Relaxed structures: SnGe2Si2

In SnGe2Si2, every Si atom was replaced by C or Pb. Each began in the structure of SnGe2Si2, and the atoms and the lattice relaxed within its symmetry.

SnGe2Si2 (Cm), relaxed in r2SCAN (our DFT code):
{"group": "Cm", "cell": {"a": 13.492, "b": 4.057, "c": 9.973, "beta": 119.29}, "sites": [["Ge", "2a", 0.0083, 0, 0.2695], ["Ge", "2a", 0.0886, 0.5, 0.8848], ["Ge", "2a", 0.1832, 0, 0.0352], ["Ge", "2a", 0.1946, 0, 0.2874], ["Si", "2a", 0.0189, 0, 0.5164], ["Si", "2a", 0.1069, 0.5, 0.654], ["Si", "2a", 0.2995, 0.5, 0.7098], ["Si", "2a", 0.3948, 0, 0.8383], ["Sn", "2a", 0.3078, 0.5, 0.4541], ["Sn", "2a", 0.3974, 0, 0.1005]]}

SnGe2Si2 (Cm), relaxed in PBEsol (our DFT code):
{"group": "Cm", "cell": {"a": 13.465, "b": 4.05, "c": 9.952, "beta": 119.31}, "sites": [["Ge", "2a", 0.3052, 0.5, 0.7126], ["Ge", "2a", 0.317, 0.5, 0.9654], ["Ge", "2a", 0.4118, 0, 0.1158], ["Ge", "2a", 0.4917, 0.5, 0.7302], ["Si", "2a", 0.1055, 0.5, 0.1621], ["Si", "2a", 0.2005, 0, 0.29], ["Si", "2a", 0.3931, 0, 0.3461], ["Si", "2a", 0.4807, 0.5, 0.4828], ["Sn", "2a", 0.1028, 0.5, 0.8999], ["Sn", "2a", 0.1917, 0, 0.5451]]}

SnGe2Si2 (Cm), relaxed in optPBE-vdW (VASP):
{"group": "Cm", "cell": {"a": 13.665, "b": 4.106, "c": 10.107, "beta": 119.26}, "sites": [["Ge", "2a", 0.3049, 0.5, 0.712], ["Ge", "2a", 0.3171, 0.5, 0.9654], ["Ge", "2a", 0.4123, 0, 0.1166], ["Ge", "2a", 0.4917, 0.5, 0.73], ["Si", "2a", 0.1061, 0.5, 0.1624], ["Si", "2a", 0.2008, 0, 0.29], ["Si", "2a", 0.3928, 0, 0.3465], ["Si", "2a", 0.4804, 0.5, 0.4827], ["Sn", "2a", 0.1026, 0.5, 0.8999], ["Sn", "2a", 0.1914, 0, 0.5446]]}

SnGe2Si2 (Cm), relaxed in HSE06 (our DFT code):
{"group": "Cm", "cell": {"a": 13.491, "b": 4.057, "c": 9.974, "beta": 119.31}, "sites": [["Ge", "2a", 0.0081, 0, 0.2692], ["Ge", "2a", 0.0885, 0.5, 0.8846], ["Ge", "2a", 0.1834, 0, 0.0352], ["Ge", "2a", 0.195, 0, 0.2879], ["Si", "2a", 0.0188, 0, 0.5164], ["Si", "2a", 0.1068, 0.5, 0.6537], ["Si", "2a", 0.2995, 0.5, 0.7097], ["Si", "2a", 0.3946, 0, 0.8383], ["Sn", "2a", 0.308, 0.5, 0.4547], ["Sn", "2a", 0.3974, 0, 0.1002]]}

SnGe2Si2 (Cm), relaxed in HISS (our DFT code):
{"group": "Cm", "cell": {"a": 13.416, "b": 4.035, "c": 9.917, "beta": 119.33}, "sites": [["Ge", "2a", 0.3053, 0.5, 0.7123], ["Ge", "2a", 0.3163, 0.5, 0.9643], ["Ge", "2a", 0.411, 0, 0.1146], ["Ge", "2a", 0.492, 0.5, 0.7313], ["Si", "2a", 0.105, 0.5, 0.1612], ["Si", "2a", 0.2004, 0, 0.2905], ["Si", "2a", 0.3933, 0, 0.3461], ["Si", "2a", 0.4817, 0.5, 0.4842], ["Sn", "2a", 0.1026, 0.5, 0.8996], ["Sn", "2a", 0.1925, 0, 0.546]]}

SnGe2Si2 (Cm), relaxed in LDA (CP2K):
{"group": "Cm", "cell": {"a": 13.3, "b": 4.004, "c": 9.826, "beta": 119.38}, "sites": [["Ge", "2a", 0.3052, 0.5, 0.7121], ["Ge", "2a", 0.316, 0.5, 0.9641], ["Ge", "2a", 0.4106, 0, 0.1141], ["Ge", "2a", 0.4922, 0.5, 0.7318], ["Si", "2a", 0.1048, 0.5, 0.161], ["Si", "2a", 0.2003, 0, 0.2907], ["Si", "2a", 0.3935, 0, 0.3461], ["Si", "2a", 0.4821, 0.5, 0.4843], ["Sn", "2a", 0.1025, 0.5, 0.8995], ["Sn", "2a", 0.1928, 0, 0.5463]]}

SnGe2Pb2 (Cm), unstable to distortion according to a learned potential, relaxed in PBEsol (our DFT code):
{"group": "Cm", "cell": {"a": 14.827, "b": 4.378, "c": 11.129, "beta": 118.24}, "sites": [["Ge", "2a", 0.3008, 0.5, 0.9411], ["Ge", "2a", 0.32, 0.5, 0.7299], ["Ge", "2a", 0.3795, 0, 0.0639], ["Ge", "2a", 0.4964, 0.5, 0.7552], ["Pb", "2a", 0.005, 0, 0.5141], ["Pb", "2a", 0.0819, 0.5, 0.131], ["Pb", "2a", 0.197, 0, 0.3189], ["Pb", "2a", 0.3947, 0, 0.319], ["Sn", "2a", 0.1023, 0.5, 0.8828], ["Sn", "2a", 0.2222, 0, 0.594]]}

SnGe2Pb2 (Cm), unstable to distortion according to a learned potential, relaxed in optPBE-vdW (VASP):
{"group": "Cm", "cell": {"a": 15.253, "b": 4.371, "c": 11.509, "beta": 117.46}, "sites": [["Ge", "2a", 0.004, 0, 0.2442], ["Ge", "2a", 0.1213, 0.5, 0.9367], ["Ge", "2a", 0.1789, 0, 0.2688], ["Ge", "2a", 0.2007, 0, 0.062], ["Pb", "2a", 0.1055, 0.5, 0.683], ["Pb", "2a", 0.3023, 0.5, 0.6788], ["Pb", "2a", 0.4212, 0, 0.8728], ["Pb", "2a", 0.4917, 0.5, 0.481], ["Sn", "2a", 0.277, 0.5, 0.4061], ["Sn", "2a", 0.3973, 0, 0.1166]]}

SnGe2Pb2 (Cm), unstable to distortion according to a learned potential, relaxed in HSE06 (our DFT code):
{"group": "Cm", "cell": {"a": 14.866, "b": 4.399, "c": 11.155, "beta": 118.28}, "sites": [["Ge", "2a", 0.0036, 0, 0.2451], ["Ge", "2a", 0.1196, 0.5, 0.9342], ["Ge", "2a", 0.1807, 0, 0.2713], ["Ge", "2a", 0.1993, 0, 0.059], ["Pb", "2a", 0.1052, 0.5, 0.6793], ["Pb", "2a", 0.303, 0.5, 0.6826], ["Pb", "2a", 0.4177, 0, 0.8681], ["Pb", "2a", 0.4947, 0.5, 0.4858], ["Sn", "2a", 0.278, 0.5, 0.408], ["Sn", "2a", 0.3982, 0, 0.1165]]}

SnGe2Pb2 (Cm), unstable to distortion according to a learned potential, relaxed in HISS (our DFT code):
{"group": "Cm", "cell": {"a": 14.754, "b": 4.377, "c": 11.053, "beta": 118.42}, "sites": [["Ge", "2a", 0.3007, 0.5, 0.9413], ["Ge", "2a", 0.3188, 0.5, 0.7281], ["Ge", "2a", 0.3804, 0, 0.0667], ["Ge", "2a", 0.4962, 0.5, 0.7549], ["Pb", "2a", 0.0055, 0, 0.5142], ["Pb", "2a", 0.0822, 0.5, 0.1322], ["Pb", "2a", 0.1969, 0, 0.316], ["Pb", "2a", 0.3957, 0, 0.3222], ["Sn", "2a", 0.1016, 0.5, 0.8838], ["Sn", "2a", 0.2219, 0, 0.5907]]}

SnGe2Pb2 (Cm), unstable to distortion according to a learned potential, relaxed in LDA (CP2K):
{"group": "Cm", "cell": {"a": 14.497, "b": 4.324, "c": 10.816, "beta": 118.72}, "sites": [["Ge", "2a", 0.0041, 0, 0.2465], ["Ge", "2a", 0.1179, 0.5, 0.931], ["Ge", "2a", 0.1824, 0, 0.2733], ["Ge", "2a", 0.1981, 0, 0.0565], ["Pb", "2a", 0.104, 0.5, 0.6756], ["Pb", "2a", 0.3027, 0.5, 0.6861], ["Pb", "2a", 0.4162, 0, 0.8656], ["Pb", "2a", 0.4961, 0.5, 0.4884], ["Sn", "2a", 0.2805, 0.5, 0.4123], ["Sn", "2a", 0.398, 0, 0.1147]]}
